Relaxed structures: C8H18N4O6

Hydrostatic pressure was applied to C8H18N4O6. The atoms and the lattice relaxed at each pressure.

C8H18N4O6 (P21/c), relaxed in r2SCAN+D3(BJ):
{"group": "P2_1/c", "cell": {"a": 7.711, "b": 6.346, "c": 12.954, "beta": 113.45}, "sites": [["C", "4e", 0.0798, 0.5843, 0.0202], ["C", "4e", 0.1565, 0.0459, 0.7806], ["C", "4e", 0.3323, 0.7044, 0.8197], ["C", "4e", 0.4962, 0.0402, 0.8725], ["H", "4e", 0.0478, 0.5603, 0.2263], ["H", "4e", 0.1203, 0.0952, 0.8504], ["H", "4e", 0.1628, 0.1834, 0.732], ["H", "4e", 0.2179, 0.6529, 0.7426], ["H", "4e", 0.2181, 0.5393, 0.5507], ["H", "4e", 0.3119, 0.6391, 0.8921], ["H", "4e", 0.3182, 0.2111, 0.0685], ["H", "4e", 0.3909, 0.6677, 0.0923], ["H", "4e", 0.4632, 0.6431, 0.8192], ["N", "4e", 0.3358, 0.5668, 0.321], ["N", "4e", 0.3376, 0.0525, 0.0759], ["O", "4e", 0.0345, 0.7288, 0.5212], ["O", "4e", 0.2475, 0.5146, 0.0497], ["O", "4e", 0.4812, 0.2443, 0.869]]}

C8H18N4O6 (P21/c), relaxed in rVV10:
{"group": "P2_1/c", "cell": {"a": 7.705, "b": 6.376, "c": 12.952, "beta": 112.72}, "sites": [["C", "4e", 0.0804, 0.5839, 0.0202], ["C", "4e", 0.1518, 0.0374, 0.7834], ["C", "4e", 0.3307, 0.6962, 0.8201], ["C", "4e", 0.4933, 0.034, 0.8725], ["H", "4e", 0.0445, 0.5677, 0.227], ["H", "4e", 0.1126, 0.081, 0.8538], ["H", "4e", 0.159, 0.1788, 0.7371], ["H", "4e", 0.2157, 0.6454, 0.7433], ["H", "4e", 0.2197, 0.5366, 0.5526], ["H", "4e", 0.3116, 0.6283, 0.893], ["H", "4e", 0.3176, 0.2164, 0.069], ["H", "4e", 0.3967, 0.6728, 0.093], ["H", "4e", 0.4621, 0.6371, 0.8176], ["N", "4e", 0.3327, 0.5741, 0.3226], ["N", "4e", 0.3389, 0.0571, 0.0776], ["O", "4e", 0.0357, 0.7274, 0.5216], ["O", "4e", 0.2493, 0.5136, 0.0495], ["O", "4e", 0.4764, 0.2401, 0.869]]}

C8H18N4O6 (P21/c), relaxed in r2SCAN+rVV10:
{"group": "P2_1/c", "cell": {"a": 7.686, "b": 6.339, "c": 12.81, "beta": 113.3}, "sites": [["C", "4e", 0.0799, 0.5844, 0.0195], ["C", "4e", 0.1544, 0.0452, 0.78], ["C", "4e", 0.331, 0.7033, 0.819], ["C", "4e", 0.4948, 0.0396, 0.8724], ["H", "4e", 0.0452, 0.5616, 0.2259], ["H", "4e", 0.1189, 0.0953, 0.851], ["H", "4e", 0.1602, 0.1825, 0.7303], ["H", "4e", 0.2164, 0.6516, 0.7409], ["H", "4e", 0.2187, 0.5392, 0.5498], ["H", "4e", 0.3102, 0.6375, 0.8921], ["H", "4e", 0.3187, 0.212, 0.0692], ["H", "4e", 0.3922, 0.6678, 0.0924], ["H", "4e", 0.4625, 0.6422, 0.8184], ["N", "4e", 0.3342, 0.5676, 0.3204], ["N", "4e", 0.3385, 0.0531, 0.076], ["O", "4e", 0.0343, 0.7277, 0.5177], ["O", "4e", 0.2483, 0.5142, 0.0508], ["O", "4e", 0.4794, 0.244, 0.8694]]}

C8H18N4O6 (P21/c), at 0.5 GPa, relaxed in r2SCAN+D3(BJ):
{"group": "P2_1/c", "cell": {"a": 7.635, "b": 6.319, "c": 12.692, "beta": 113.08}, "sites": [["C", "4e", 0.0803, 0.5844, 0.0187], ["C", "4e", 0.1509, 0.0433, 0.78], ["C", "4e", 0.3294, 0.7014, 0.8181], ["C", "4e", 0.4926, 0.0389, 0.8723], ["H", "4e", 0.0416, 0.5639, 0.2254], ["H", "4e", 0.1147, 0.0926, 0.8515], ["H", "4e", 0.1564, 0.1812, 0.73], ["H", "4e", 0.2152, 0.6498, 0.7394], ["H", "4e", 0.2196, 0.5398, 0.5495], ["H", "4e", 0.3082, 0.6342, 0.8914], ["H", "4e", 0.3192, 0.2126, 0.0698], ["H", "4e", 0.3954, 0.6683, 0.0922], ["H", "4e", 0.4619, 0.6414, 0.8175], ["N", "4e", 0.3317, 0.569, 0.3202], ["N", "4e", 0.3396, 0.0534, 0.0767], ["O", "4e", 0.0347, 0.7269, 0.5152], ["O", "4e", 0.2493, 0.5135, 0.0505], ["O", "4e", 0.4763, 0.2438, 0.8698]]}

C8H18N4O6 (P21/c), at 0.5 GPa, relaxed in rVV10:
{"group": "P2_1/c", "cell": {"a": 7.68, "b": 6.348, "c": 12.731, "beta": 113.09}, "sites": [["C", "4e", 0.0808, 0.5841, 0.0193], ["C", "4e", 0.1473, 0.0361, 0.7816], ["C", "4e", 0.3277, 0.6934, 0.8179], ["C", "4e", 0.4904, 0.0328, 0.8722], ["H", "4e", 0.0378, 0.5716, 0.2272], ["H", "4e", 0.1121, 0.0856, 0.8537], ["H", "4e", 0.1519, 0.1745, 0.7313], ["H", "4e", 0.2122, 0.6426, 0.7392], ["H", "4e", 0.2207, 0.5362, 0.5516], ["H", "4e", 0.309, 0.6238, 0.8918], ["H", "4e", 0.3187, 0.2183, 0.0692], ["H", "4e", 0.3999, 0.6731, 0.0928], ["H", "4e", 0.4599, 0.6354, 0.8157], ["N", "4e", 0.329, 0.576, 0.3214], ["N", "4e", 0.3405, 0.0582, 0.0776], ["O", "4e", 0.036, 0.7259, 0.5184], ["O", "4e", 0.2505, 0.5132, 0.0493], ["O", "4e", 0.4726, 0.2397, 0.869]]}

C8H18N4O6 (P21/c), at 0.5 GPa, relaxed in r2SCAN+rVV10:
{"group": "P2_1/c", "cell": {"a": 7.618, "b": 6.31, "c": 12.586, "beta": 112.89}, "sites": [["C", "4e", 0.0804, 0.5844, 0.0184], ["C", "4e", 0.1499, 0.0435, 0.7797], ["C", "4e", 0.3287, 0.7008, 0.8176], ["C", "4e", 0.4919, 0.0388, 0.8723], ["H", "4e", 0.0402, 0.5642, 0.2253], ["H", "4e", 0.1142, 0.0936, 0.8521], ["H", "4e", 0.1552, 0.1813, 0.7288], ["H", "4e", 0.2143, 0.6489, 0.7385], ["H", "4e", 0.2199, 0.5397, 0.5491], ["H", "4e", 0.3078, 0.6332, 0.8918], ["H", "4e", 0.3197, 0.2133, 0.07], ["H", "4e", 0.3959, 0.6679, 0.0922], ["H", "4e", 0.4615, 0.6408, 0.8166], ["N", "4e", 0.3309, 0.5692, 0.3198], ["N", "4e", 0.3402, 0.0537, 0.0766], ["O", "4e", 0.0347, 0.7263, 0.5137], ["O", "4e", 0.2496, 0.5132, 0.051], ["O", "4e", 0.4755, 0.2442, 0.8701]]}

C8H18N4O6 (P21/c), at 1 GPa, relaxed in r2SCAN+D3(BJ):
{"group": "P2_1/c", "cell": {"a": 7.57, "b": 6.294, "c": 12.487, "beta": 112.55}, "sites": [["C", "4e", 0.0808, 0.5843, 0.0174], ["C", "4e", 0.1473, 0.0424, 0.7801], ["C", "4e", 0.3271, 0.6997, 0.8169], ["C", "4e", 0.4903, 0.0384, 0.8724], ["H", "4e", 0.0377, 0.5653, 0.2254], ["H", "4e", 0.1108, 0.0915, 0.853], ["H", "4e", 0.1527, 0.1808, 0.7293], ["H", "4e", 0.2138, 0.6484, 0.7369], ["H", "4e", 0.2208, 0.5403, 0.5487], ["H", "4e", 0.3044, 0.6307, 0.8907], ["H", "4e", 0.3201, 0.2136, 0.0712], ["H", "4e", 0.3983, 0.6681, 0.092], ["H", "4e", 0.4611, 0.6405, 0.8163], ["N", "4e", 0.329, 0.57, 0.32], ["N", "4e", 0.341, 0.0538, 0.0776], ["O", "4e", 0.0348, 0.7257, 0.5096], ["O", "4e", 0.2505, 0.5125, 0.0516], ["O", "4e", 0.4731, 0.2442, 0.8709]]}

C8H18N4O6 (P21/c), at 1 GPa, relaxed in rVV10:
{"group": "P2_1/c", "cell": {"a": 7.633, "b": 6.326, "c": 12.541, "beta": 112.9}, "sites": [["C", "4e", 0.0811, 0.5842, 0.0182], ["C", "4e", 0.1437, 0.0347, 0.7812], ["C", "4e", 0.3257, 0.6917, 0.8167], ["C", "4e", 0.4881, 0.0322, 0.872], ["H", "4e", 0.0337, 0.5734, 0.2264], ["H", "4e", 0.1086, 0.084, 0.8546], ["H", "4e", 0.1478, 0.1737, 0.73], ["H", "4e", 0.2104, 0.6407, 0.7368], ["H", "4e", 0.2217, 0.5367, 0.5509], ["H", "4e", 0.3066, 0.6206, 0.8914], ["H", "4e", 0.3194, 0.2191, 0.0703], ["H", "4e", 0.4025, 0.6729, 0.0928], ["H", "4e", 0.459, 0.6346, 0.8145], ["N", "4e", 0.3263, 0.5772, 0.3209], ["N", "4e", 0.3418, 0.0586, 0.0783], ["O", "4e", 0.0359, 0.7246, 0.5139], ["O", "4e", 0.2516, 0.5124, 0.0504], ["O", "4e", 0.4695, 0.2398, 0.8696]]}

C8H18N4O6 (P21/c), at 1 GPa, relaxed in r2SCAN+rVV10:
{"group": "P2_1/c", "cell": {"a": 7.554, "b": 6.287, "c": 12.394, "beta": 112.31}, "sites": [["C", "4e", 0.0808, 0.5844, 0.0171], ["C", "4e", 0.1466, 0.0429, 0.7804], ["C", "4e", 0.3262, 0.6994, 0.8163], ["C", "4e", 0.4897, 0.0383, 0.8726], ["H", "4e", 0.0365, 0.5651, 0.2258], ["H", "4e", 0.1104, 0.0926, 0.854], ["H", "4e", 0.152, 0.1811, 0.7287], ["H", "4e", 0.2134, 0.6484, 0.7355], ["H", "4e", 0.221, 0.5402, 0.5481], ["H", "4e", 0.3025, 0.6295, 0.8903], ["H", "4e", 0.3204, 0.2143, 0.0717], ["H", "4e", 0.3985, 0.6676, 0.0919], ["H", "4e", 0.4608, 0.64, 0.8159], ["N", "4e", 0.3282, 0.5701, 0.32], ["N", "4e", 0.3414, 0.0541, 0.0777], ["O", "4e", 0.0349, 0.7253, 0.5074], ["O", "4e", 0.2508, 0.5121, 0.0527], ["O", "4e", 0.4724, 0.2444, 0.8717]]}

C8H18N4O6 (P21/c), at 2 GPa, relaxed in r2SCAN+D3(BJ):
{"group": "P2_1/c", "cell": {"a": 7.477, "b": 6.246, "c": 12.185, "beta": 111.74}, "sites": [["C", "4e", 0.0813, 0.5843, 0.0159], ["C", "4e", 0.1427, 0.0417, 0.7811], ["C", "4e", 0.3238, 0.6967, 0.8153], ["C", "4e", 0.4872, 0.0374, 0.8725], ["H", "4e", 0.0323, 0.5669, 0.2263], ["H", "4e", 0.1058, 0.0913, 0.856], ["H", "4e", 0.1483, 0.1806, 0.7287], ["H", "4e", 0.2118, 0.6463, 0.7332], ["H", "4e", 0.2223, 0.5405, 0.5478], ["H", "4e", 0.2986, 0.6245, 0.8896], ["H", "4e", 0.321, 0.2158, 0.0735], ["H", "4e", 0.4018, 0.6674, 0.0919], ["H", "4e", 0.4598, 0.6385, 0.8148], ["N", "4e", 0.3251, 0.5717, 0.3203], ["N", "4e", 0.3427, 0.0548, 0.0794], ["O", "4e", 0.0355, 0.7242, 0.5023], ["O", "4e", 0.252, 0.5111, 0.0538], ["O", "4e", 0.4689, 0.2446, 0.8726]]}

C8H18N4O6 (P21/c), at 2 GPa, relaxed in rVV10:
{"group": "P2_1/c", "cell": {"a": 7.563, "b": 6.286, "c": 12.251, "beta": 112.59}, "sites": [["C", "4e", 0.0814, 0.5844, 0.0168], ["C", "4e", 0.1386, 0.0328, 0.7812], ["C", "4e", 0.3229, 0.6886, 0.8154], ["C", "4e", 0.4849, 0.0314, 0.8718], ["H", "4e", 0.0278, 0.5761, 0.2257], ["H", "4e", 0.1036, 0.0816, 0.8567], ["H", "4e", 0.1423, 0.1727, 0.7289], ["H", "4e", 0.2077, 0.6375, 0.7336], ["H", "4e", 0.2229, 0.5373, 0.5501], ["H", "4e", 0.3037, 0.6151, 0.8913], ["H", "4e", 0.3202, 0.2207, 0.0724], ["H", "4e", 0.406, 0.6723, 0.093], ["H", "4e", 0.4577, 0.633, 0.8129], ["N", "4e", 0.3223, 0.5792, 0.3207], ["N", "4e", 0.3434, 0.0592, 0.0799], ["O", "4e", 0.0358, 0.723, 0.5071], ["O", "4e", 0.2531, 0.5115, 0.0522], ["O", "4e", 0.4651, 0.2402, 0.8704]]}

C8H18N4O6 (P21/c), at 2 GPa, relaxed in r2SCAN+rVV10:
{"group": "P2_1/c", "cell": {"a": 7.468, "b": 6.239, "c": 12.118, "beta": 111.6}, "sites": [["C", "4e", 0.0814, 0.5844, 0.0158], ["C", "4e", 0.1422, 0.0419, 0.781], ["C", "4e", 0.3235, 0.6961, 0.8151], ["C", "4e", 0.4868, 0.0374, 0.8726], ["H", "4e", 0.0313, 0.5672, 0.2266], ["H", "4e", 0.1058, 0.0927, 0.8565], ["H", "4e", 0.1476, 0.1805, 0.7277], ["H", "4e", 0.2113, 0.6456, 0.7327], ["H", "4e", 0.2224, 0.5405, 0.5475], ["H", "4e", 0.2986, 0.6234, 0.89], ["H", "4e", 0.3212, 0.2165, 0.0736], ["H", "4e", 0.4019, 0.667, 0.092], ["H", "4e", 0.4597, 0.6381, 0.8142], ["N", "4e", 0.3247, 0.5719, 0.3203], ["N", "4e", 0.3429, 0.0551, 0.0794], ["O", "4e", 0.0356, 0.7239, 0.5013], ["O", "4e", 0.2521, 0.511, 0.0544], ["O", "4e", 0.4685, 0.245, 0.8728]]}
